Relaxed structures: Al2SiO5

A uniaxial stress strained Al2SiO5 along [010]. Positive strain is tensile. The atoms and the rest of the lattice relaxed, so that the only stress is the imposed one.

Al2SiO5 (P-1), relaxed in HSE06 (VASP):
{"group": "P-1", "cell": {"a": 5.572, "b": 7.126, "c": 7.851, "alpha": 73.99, "beta": 89.94, "gamma": 78.87}, "sites": [["Al", "2i", 0.0421, 0.3244, 0.296], ["Al", "2i", 0.1405, 0.9005, 0.3865], ["Al", "2i", 0.3357, 0.1113, 0.0832], ["Al", "2i", 0.4503, 0.7031, 0.6987], ["O", "2i", 0.0342, 0.2903, 0.0536], ["O", "2i", 0.0718, 0.2815, 0.5549], ["O", "2i", 0.139, 0.8783, 0.6304], ["O", "2i", 0.1677, 0.8909, 0.1529], ["O", "2i", 0.2553, 0.5013, 0.7239], ["O", "2i", 0.2559, 0.498, 0.23], ["O", "2i", 0.319, 0.1225, 0.3148], ["O", "2i", 0.3716, 0.1101, 0.8534], ["O", "2i", 0.4346, 0.7176, 0.9348], ["O", "2i", 0.455, 0.7256, 0.4548], ["Si", "2i", 0.2066, 0.7038, 0.0648], ["Si", "2i", 0.3108, 0.2911, 0.6683]]}

Al2SiO5 (P-1), -1.5% uniaxial strain along [010], relaxed in HSE06 (VASP):
{"group": "P-1", "cell": {"a": 5.576, "b": 7.019, "c": 7.867, "alpha": 74.32, "beta": 90.0, "gamma": 79.29}, "sites": [["Al", "2i", 0.0417, 0.3248, 0.2967], ["Al", "2i", 0.1418, 0.8997, 0.3868], ["Al", "2i", 0.334, 0.1124, 0.0822], ["Al", "2i", 0.45, 0.7038, 0.6981], ["O", "2i", 0.0339, 0.2918, 0.0543], ["O", "2i", 0.0718, 0.2828, 0.5545], ["O", "2i", 0.1396, 0.88, 0.6301], ["O", "2i", 0.1667, 0.8917, 0.1525], ["O", "2i", 0.2552, 0.5018, 0.7245], ["O", "2i", 0.2566, 0.4988, 0.2305], ["O", "2i", 0.3182, 0.1224, 0.3146], ["O", "2i", 0.3719, 0.1093, 0.8533], ["O", "2i", 0.4347, 0.7164, 0.9343], ["O", "2i", 0.455, 0.7253, 0.4547], ["Si", "2i", 0.2066, 0.703, 0.0635], ["Si", "2i", 0.3115, 0.2896, 0.6683]]}

Al2SiO5 (P-1), -1.5% uniaxial strain along [010], relaxed in PBEsol (VASP):
{"group": "P-1", "cell": {"a": 5.592, "b": 7.035, "c": 7.894, "alpha": 105.66, "beta": 90.06, "gamma": 100.69}, "sites": [["Al", "2i", 0.0417, 0.6746, 0.2966], ["Al", "2i", 0.1413, 0.1001, 0.3866], ["Al", "2i", 0.3338, 0.8873, 0.0821], ["Al", "2i", 0.4499, 0.296, 0.698], ["O", "2i", 0.0344, 0.7068, 0.0546], ["O", "2i", 0.0708, 0.716, 0.5537], ["O", "2i", 0.1398, 0.1194, 0.6306], ["O", "2i", 0.1649, 0.107, 0.152], ["O", "2i", 0.2556, 0.4984, 0.7261], ["O", "2i", 0.2573, 0.5011, 0.2321], ["O", "2i", 0.3187, 0.8781, 0.3153], ["O", "2i", 0.3723, 0.8923, 0.8535], ["O", "2i", 0.4364, 0.2847, 0.9346], ["O", "2i", 0.4534, 0.2754, 0.4548], ["Si", "2i", 0.2069, 0.2972, 0.0636], ["Si", "2i", 0.3121, 0.7105, 0.6684]]}

Al2SiO5 (P-1), -1.5% uniaxial strain along [010], relaxed in r2SCAN (VASP):
{"group": "P-1", "cell": {"a": 5.573, "b": 7.016, "c": 7.866, "alpha": 105.67, "beta": 90.05, "gamma": 100.7}, "sites": [["Al", "2i", 0.0417, 0.6751, 0.2967], ["Al", "2i", 0.1418, 0.1002, 0.3868], ["Al", "2i", 0.3343, 0.8877, 0.0823], ["Al", "2i", 0.45, 0.2962, 0.698], ["O", "2i", 0.0344, 0.7076, 0.0544], ["O", "2i", 0.071, 0.7165, 0.554], ["O", "2i", 0.1398, 0.1195, 0.6305], ["O", "2i", 0.166, 0.1078, 0.1522], ["O", "2i", 0.2553, 0.4983, 0.7255], ["O", "2i", 0.2567, 0.5012, 0.2314], ["O", "2i", 0.3187, 0.878, 0.3151], ["O", "2i", 0.3718, 0.8914, 0.8533], ["O", "2i", 0.4355, 0.2843, 0.9346], ["O", "2i", 0.4544, 0.2753, 0.4546], ["Si", "2i", 0.2066, 0.2972, 0.0636], ["Si", "2i", 0.3114, 0.7103, 0.6683]]}

Al2SiO5 (P-1), +1.5% uniaxial strain along [010], relaxed in HSE06 (VASP):
{"group": "P-1", "cell": {"a": 5.568, "b": 7.232, "c": 7.835, "alpha": 73.68, "beta": 89.86, "gamma": 78.43}, "sites": [["Al", "2i", 0.0425, 0.3241, 0.2955], ["Al", "2i", 0.139, 0.901, 0.3862], ["Al", "2i", 0.3375, 0.1104, 0.0841], ["Al", "2i", 0.4505, 0.7025, 0.6994], ["O", "2i", 0.0347, 0.2888, 0.053], ["O", "2i", 0.072, 0.2804, 0.5553], ["O", "2i", 0.1382, 0.8766, 0.6306], ["O", "2i", 0.1684, 0.89, 0.1533], ["O", "2i", 0.2553, 0.5007, 0.7233], ["O", "2i", 0.2553, 0.4972, 0.2295], ["O", "2i", 0.3199, 0.1226, 0.315], ["O", "2i", 0.3715, 0.1109, 0.8535], ["O", "2i", 0.4344, 0.7187, 0.9352], ["O", "2i", 0.455, 0.7259, 0.4549], ["Si", "2i", 0.2064, 0.7045, 0.0661], ["Si", "2i", 0.3102, 0.2925, 0.6683]]}

Al2SiO5 (P-1), +1.5% uniaxial strain along [010], relaxed in PBEsol (VASP):
{"group": "P-1", "cell": {"a": 5.582, "b": 7.25, "c": 7.862, "alpha": 73.68, "beta": 89.93, "gamma": 78.47}, "sites": [["Al", "2i", 0.0423, 0.3245, 0.2954], ["Al", "2i", 0.1388, 0.9014, 0.386], ["Al", "2i", 0.3373, 0.1106, 0.084], ["Al", "2i", 0.4506, 0.7027, 0.6993], ["O", "2i", 0.0351, 0.2902, 0.0532], ["O", "2i", 0.0707, 0.2815, 0.5546], ["O", "2i", 0.1385, 0.8772, 0.6312], ["O", "2i", 0.1671, 0.8915, 0.1527], ["O", "2i", 0.2557, 0.4972, 0.2312], ["O", "2i", 0.2561, 0.5009, 0.7247], ["O", "2i", 0.3203, 0.1222, 0.3158], ["O", "2i", 0.3713, 0.1094, 0.8535], ["O", "2i", 0.4362, 0.7177, 0.9356], ["O", "2i", 0.4535, 0.7254, 0.4549], ["Si", "2i", 0.2068, 0.7044, 0.0663], ["Si", "2i", 0.3105, 0.2926, 0.6683]]}

Al2SiO5 (P-1), +1.5% uniaxial strain along [010], relaxed in r2SCAN (VASP):
{"group": "P-1", "cell": {"a": 5.565, "b": 7.229, "c": 7.835, "alpha": 73.69, "beta": 89.92, "gamma": 78.46}, "sites": [["Al", "2i", 0.0425, 0.3241, 0.2954], ["Al", "2i", 0.139, 0.9012, 0.3862], ["Al", "2i", 0.3378, 0.1102, 0.0842], ["Al", "2i", 0.4505, 0.7026, 0.6993], ["O", "2i", 0.0352, 0.2894, 0.0531], ["O", "2i", 0.0711, 0.2811, 0.5548], ["O", "2i", 0.1383, 0.8771, 0.6311], ["O", "2i", 0.1677, 0.8907, 0.153], ["O", "2i", 0.2554, 0.4972, 0.2304], ["O", "2i", 0.2556, 0.5008, 0.7242], ["O", "2i", 0.3204, 0.1222, 0.3156], ["O", "2i", 0.3712, 0.1102, 0.8534], ["O", "2i", 0.4352, 0.7181, 0.9356], ["O", "2i", 0.4544, 0.7253, 0.4548], ["Si", "2i", 0.2063, 0.7043, 0.0663], ["Si", "2i", 0.3101, 0.2927, 0.6683]]}

Al2SiO5 (P-1), +3% uniaxial strain along [010], relaxed in HSE06 (VASP):
{"group": "P-1", "cell": {"a": 5.567, "b": 7.339, "c": 7.821, "alpha": 73.39, "beta": 89.77, "gamma": 77.95}, "sites": [["Al", "2i", 0.0432, 0.3238, 0.295], ["Al", "2i", 0.1372, 0.9011, 0.3858], ["Al", "2i", 0.3396, 0.1098, 0.085], ["Al", "2i", 0.4507, 0.7021, 0.7], ["O", "2i", 0.0351, 0.2873, 0.0524], ["O", "2i", 0.0725, 0.2794, 0.5556], ["O", "2i", 0.1372, 0.875, 0.6308], ["O", "2i", 0.1686, 0.889, 0.1538], ["O", "2i", 0.2549, 0.4965, 0.229], ["O", "2i", 0.255, 0.5001, 0.7227], ["O", "2i", 0.3211, 0.123, 0.3151], ["O", "2i", 0.3716, 0.1117, 0.8536], ["O", "2i", 0.4339, 0.7197, 0.9357], ["O", "2i", 0.4549, 0.7263, 0.455], ["Si", "2i", 0.2061, 0.705, 0.0675], ["Si", "2i", 0.3096, 0.2938, 0.6683]]}

Al2SiO5 (P-1), +3% uniaxial strain along [010], relaxed in PBEsol (VASP):
{"group": "P-1", "cell": {"a": 5.58, "b": 7.357, "c": 7.846, "alpha": 73.39, "beta": 89.84, "gamma": 78.03}, "sites": [["Al", "2i", 0.0429, 0.3242, 0.2949], ["Al", "2i", 0.1371, 0.9017, 0.3857], ["Al", "2i", 0.3393, 0.1098, 0.0849], ["Al", "2i", 0.4507, 0.7022, 0.6999], ["O", "2i", 0.0357, 0.2888, 0.0526], ["O", "2i", 0.0711, 0.2804, 0.5549], ["O", "2i", 0.1376, 0.8756, 0.6314], ["O", "2i", 0.1675, 0.8906, 0.153], ["O", "2i", 0.2552, 0.4964, 0.2307], ["O", "2i", 0.256, 0.5004, 0.724], ["O", "2i", 0.3214, 0.1225, 0.3161], ["O", "2i", 0.3713, 0.1103, 0.8536], ["O", "2i", 0.4358, 0.7188, 0.9361], ["O", "2i", 0.4534, 0.7258, 0.455], ["Si", "2i", 0.2064, 0.7049, 0.0677], ["Si", "2i", 0.3099, 0.2939, 0.6684]]}

Al2SiO5 (P-1), +3% uniaxial strain along [010], relaxed in r2SCAN (VASP):
{"group": "P-1", "cell": {"a": 5.563, "b": 7.336, "c": 7.821, "alpha": 73.4, "beta": 89.83, "gamma": 78.0}, "sites": [["Al", "2i", 0.043, 0.3239, 0.2949], ["Al", "2i", 0.1374, 0.9015, 0.3858], ["Al", "2i", 0.3398, 0.1096, 0.0851], ["Al", "2i", 0.4507, 0.7021, 0.6999], ["O", "2i", 0.0357, 0.288, 0.0525], ["O", "2i", 0.0715, 0.2801, 0.5552], ["O", "2i", 0.1374, 0.8755, 0.6313], ["O", "2i", 0.1681, 0.8898, 0.1534], ["O", "2i", 0.2549, 0.4965, 0.2299], ["O", "2i", 0.2554, 0.5002, 0.7236], ["O", "2i", 0.3215, 0.1225, 0.3158], ["O", "2i", 0.3712, 0.111, 0.8535], ["O", "2i", 0.4348, 0.7191, 0.9361], ["O", "2i", 0.4543, 0.7257, 0.4549], ["Si", "2i", 0.2061, 0.7049, 0.0676], ["Si", "2i", 0.3095, 0.294, 0.6683]]}

Al2SiO5 (P-1), +3% uniaxial strain along [010], other dimensions held, relaxed in HSE06 (VASP):
{"group": "P-1", "cell": {"a": 5.578, "b": 7.339, "c": 7.869, "alpha": 73.53, "beta": 89.75, "gamma": 78.55}, "sites": [["Al", "2i", 0.0427, 0.3237, 0.2954], ["Al", "2i", 0.1389, 0.901, 0.3862], ["Al", "2i", 0.3378, 0.1102, 0.0842], ["Al", "2i", 0.4507, 0.7022, 0.6996], ["O", "2i", 0.0347, 0.2867, 0.0525], ["O", "2i", 0.0732, 0.2785, 0.556], ["O", "2i", 0.1383, 0.8749, 0.6299], ["O", "2i", 0.1697, 0.888, 0.1543], ["O", "2i", 0.2544, 0.5005, 0.7215], ["O", "2i", 0.2554, 0.4966, 0.2277], ["O", "2i", 0.319, 0.1238, 0.3137], ["O", "2i", 0.3715, 0.1126, 0.8536], ["O", "2i", 0.433, 0.7205, 0.9348], ["O", "2i", 0.4558, 0.7272, 0.4548], ["Si", "2i", 0.2063, 0.7047, 0.0671], ["Si", "2i", 0.3098, 0.293, 0.6687]]}

Al2SiO5 (P-1), +3% uniaxial strain along [010], other dimensions held, relaxed in PBEsol (VASP):
{"group": "P-1", "cell": {"a": 5.593, "b": 7.357, "c": 7.895, "alpha": 73.54, "beta": 89.82, "gamma": 78.56}, "sites": [["Al", "2i", 0.0425, 0.3241, 0.2952], ["Al", "2i", 0.1384, 0.9017, 0.386], ["Al", "2i", 0.3378, 0.1101, 0.0842], ["Al", "2i", 0.4507, 0.7024, 0.6995], ["O", "2i", 0.0352, 0.288, 0.0527], ["O", "2i", 0.0721, 0.2795, 0.5553], ["O", "2i", 0.1384, 0.8755, 0.6305], ["O", "2i", 0.1684, 0.8896, 0.1537], ["O", "2i", 0.2552, 0.5008, 0.7227], ["O", "2i", 0.2558, 0.4965, 0.2293], ["O", "2i", 0.3195, 0.1233, 0.3146], ["O", "2i", 0.3716, 0.1112, 0.8537], ["O", "2i", 0.4347, 0.7197, 0.9352], ["O", "2i", 0.4542, 0.7269, 0.4548], ["Si", "2i", 0.2066, 0.7047, 0.0673], ["Si", "2i", 0.3102, 0.2931, 0.6688]]}

Al2SiO5 (P-1), +3% uniaxial strain along [010], other dimensions held, relaxed in r2SCAN (VASP):
{"group": "P-1", "cell": {"a": 5.574, "b": 7.336, "c": 7.869, "alpha": 73.54, "beta": 89.81, "gamma": 78.56}, "sites": [["Al", "2i", 0.0426, 0.3237, 0.2953], ["Al", "2i", 0.1389, 0.9014, 0.3861], ["Al", "2i", 0.3382, 0.1099, 0.0843], ["Al", "2i", 0.4507, 0.7023, 0.6996], ["O", "2i", 0.0353, 0.2873, 0.0526], ["O", "2i", 0.0723, 0.2792, 0.5555], ["O", "2i", 0.1384, 0.8754, 0.6304], ["O", "2i", 0.1691, 0.8888, 0.1539], ["O", "2i", 0.2547, 0.5006, 0.7224], ["O", "2i", 0.2554, 0.4966, 0.2287], ["O", "2i", 0.3195, 0.1233, 0.3144], ["O", "2i", 0.3713, 0.1119, 0.8536], ["O", "2i", 0.4338, 0.7199, 0.9352], ["O", "2i", 0.4552, 0.7267, 0.4547], ["Si", "2i", 0.2062, 0.7046, 0.0673], ["Si", "2i", 0.3097, 0.2932, 0.6687]]}
